Relaxed structures: Tl3AsO4

In Tl3AsO4, one As atom in 4 was replaced by Si or Sn. All runs used one cell of 32 atoms, in which the atoms and the lattice relaxed.

Tl3AsO4 (P63), relaxed in PBE (Quantum ESPRESSO):
{"group": "P6_3", "cell": {"a": 9.116, "c": 5.366}, "sites": [["As", "2b", "1/3", "2/3", 0.0146], ["O", "2b", "1/3", "2/3", 0.3421], ["O", "6c", 0.1287, 0.6016, 0.9155], ["Tl", "6c", 0.088, 0.7136, 0.4997]]}

Si substituting for As in Tl3AsO4 (P63), 1 in 4, spin-polarized, relaxed in PBE (Quantum ESPRESSO):
{"group": "P3", "cell": {"a": 9.005, "c": 10.621}, "sites": [["As", "1a", 0, 0, 0.7449], ["As", "1c", "2/3", "1/3", 0.4925], ["As", "1c", "2/3", "1/3", 0.9939], ["O", "1a", 0, 0, 0.0846], ["O", "1a", 0, 0, 0.5797], ["O", "1c", "2/3", "1/3", 0.3269], ["O", "1c", "2/3", "1/3", 0.8288], ["O", "3d", 0.1988, 0.1194, 0.2922], ["O", "3d", 0.2072, 0.1383, 0.7963], ["O", "3d", 0.4592, 0.1935, 0.5422], ["O", "3d", 0.4601, 0.19, 0.044], ["Si", "1a", 0, 0, 0.2414], ["Tl", "3d", 0.0488, 0.76, 0.484], ["Tl", "3d", 0.0499, 0.7626, 0.008], ["Tl", "3d", 0.4141, 0.0366, 0.2515], ["Tl", "3d", 0.4203, 0.0348, 0.7497]]}

Sn substituting for As in Tl3AsO4 (P63), 1 in 4, relaxed in PBE (Quantum ESPRESSO):
{"group": "P3", "cell": {"a": 9.175, "c": 10.827}, "sites": [["As", "1a", 0, 0, 0.7371], ["As", "1c", "2/3", "1/3", 0.4993], ["As", "1c", "2/3", "1/3", 0.992], ["O", "1a", 0, 0, 0.0624], ["O", "1a", 0, 0, 0.575], ["O", "1c", "2/3", "1/3", 0.3376], ["O", "1c", "2/3", "1/3", 0.83], ["O", "3d", 0.2049, 0.1299, 0.7876], ["O", "3d", 0.2339, 0.1489, 0.3037], ["O", "3d", 0.4635, 0.1991, 0.5506], ["O", "3d", 0.4635, 0.1956, 0.0422], ["Sn", "1a", 0, 0, 0.2475], ["Tl", "3d", 0.0387, 0.7482, 0.4944], ["Tl", "3d", 0.0403, 0.76, 0.9927], ["Tl", "3d", 0.4243, 0.039, 0.7499], ["Tl", "3d", 0.4263, 0.0471, 0.2507]]}
